Relaxed structures: InLiO

In InLiO, every Li atom was replaced by Na, Ag or Au. Each began in the structure of InLiO, and the atoms and the lattice relaxed within its symmetry.

InLiO (P4/mmm), relaxed in RPBE (GPAW):
{"group": "P4/mmm", "cell": {"a": 3.085, "c": 4.55}, "sites": [["In", "1d", 0.5, 0.5, 0.5], ["Li", "1a", 0, 0, 0], ["O", "1c", 0.5, 0.5, 0]]}

InLiO (P4/mmm), relaxed in r2SCAN+rVV10 (VASP):
{"group": "P4/mmm", "cell": {"a": 2.973, "c": 4.464}, "sites": [["In", "1d", 0.5, 0.5, 0.5], ["Li", "1a", 0, 0, 0], ["O", "1c", 0.5, 0.5, 0]]}

InLiO (P4/mmm), relaxed in PBE (CP2K):
{"group": "P4/mmm", "cell": {"a": 3.037, "c": 4.55}, "sites": [["In", "1d", 0.5, 0.5, 0.5], ["Li", "1a", 0, 0, 0], ["O", "1c", 0.5, 0.5, 0]]}

InNaO (P4/mmm), unstable to distortion according to a learned potential, relaxed in LDA (VASP):
{"group": "P4/mmm", "cell": {"a": 3.269, "c": 4.409}, "sites": [["In", "1d", 0.5, 0.5, 0.5], ["Na", "1a", 0, 0, 0], ["O", "1c", 0.5, 0.5, 0]]}

InNaO (P4/mmm), unstable to distortion according to a learned potential, relaxed in RPBE (GPAW):
{"group": "P4/mmm", "cell": {"a": 3.496, "c": 4.537}, "sites": [["In", "1d", 0.5, 0.5, 0.5], ["Na", "1a", 0, 0, 0], ["O", "1c", 0.5, 0.5, 0]]}

InNaO (P4/mmm), unstable to distortion according to a learned potential, relaxed in r2SCAN+rVV10 (VASP):
{"group": "P4/mmm", "cell": {"a": 3.297, "c": 4.447}, "sites": [["In", "1d", 0.5, 0.5, 0.5], ["Na", "1a", 0, 0, 0], ["O", "1c", 0.5, 0.5, 0]]}

InNaO (P4/mmm), unstable to distortion according to a learned potential, relaxed in PBE (CP2K):
{"group": "P4/mmm", "cell": {"a": 3.426, "c": 4.535}, "sites": [["In", "1d", 0.5, 0.5, 0.5], ["Na", "1a", 0, 0, 0], ["O", "1c", 0.5, 0.5, 0]]}

InAgO (P4/mmm), unstable to distortion according to a learned potential, relaxed in LDA (VASP):
{"group": "P4/mmm", "cell": {"a": 3.341, "c": 4.393}, "sites": [["Ag", "1a", 0, 0, 0], ["In", "1d", 0.5, 0.5, 0.5], ["O", "1c", 0.5, 0.5, 0]]}

InAgO (P4/mmm), unstable to distortion according to a learned potential, relaxed in RPBE (GPAW):
{"group": "P4/mmm", "cell": {"a": 3.569, "c": 4.474}, "sites": [["Ag", "1a", 0, 0, 0], ["In", "1d", 0.5, 0.5, 0.5], ["O", "1c", 0.5, 0.5, 0]]}

InAgO (P4/mmm), unstable to distortion according to a learned potential, relaxed in r2SCAN+rVV10 (VASP):
{"group": "P4/mmm", "cell": {"a": 3.418, "c": 4.404}, "sites": [["Ag", "1a", 0, 0, 0], ["In", "1d", 0.5, 0.5, 0.5], ["O", "1c", 0.5, 0.5, 0]]}

InAgO (P4/mmm), unstable to distortion according to a learned potential, relaxed in PBE (CP2K):
{"group": "P4/mmm", "cell": {"a": 3.486, "c": 4.494}, "sites": [["Ag", "1a", 0, 0, 0], ["In", "1d", 0.5, 0.5, 0.5], ["O", "1c", 0.5, 0.5, 0]]}

InAuO (P4/mmm), unstable to distortion according to a learned potential, relaxed in LDA (VASP):
{"group": "P4/mmm", "cell": {"a": 3.269, "c": 4.664}, "sites": [["Au", "1a", 0, 0, 0], ["In", "1d", 0.5, 0.5, 0.5], ["O", "1c", 0.5, 0.5, 0]]}

InAuO (P4/mmm), unstable to distortion according to a learned potential, relaxed in r2SCAN+rVV10 (VASP) (doubtful: it relaxed to a cell whose proportions differ from the given one's by over 8%):
{"group": "P4/mmm", "cell": {"a": 3.433, "c": 4.441}, "sites": [["Au", "1a", 0, 0, 0], ["In", "1d", 0.5, 0.5, 0.5], ["O", "1c", 0.5, 0.5, 0]]}

InAuO (P4/mmm), unstable to distortion according to a learned potential, relaxed in PBE (CP2K):
{"group": "P4/mmm", "cell": {"a": 3.397, "c": 4.749}, "sites": [["Au", "1a", 0, 0, 0], ["In", "1d", 0.5, 0.5, 0.5], ["O", "1c", 0.5, 0.5, 0]]}
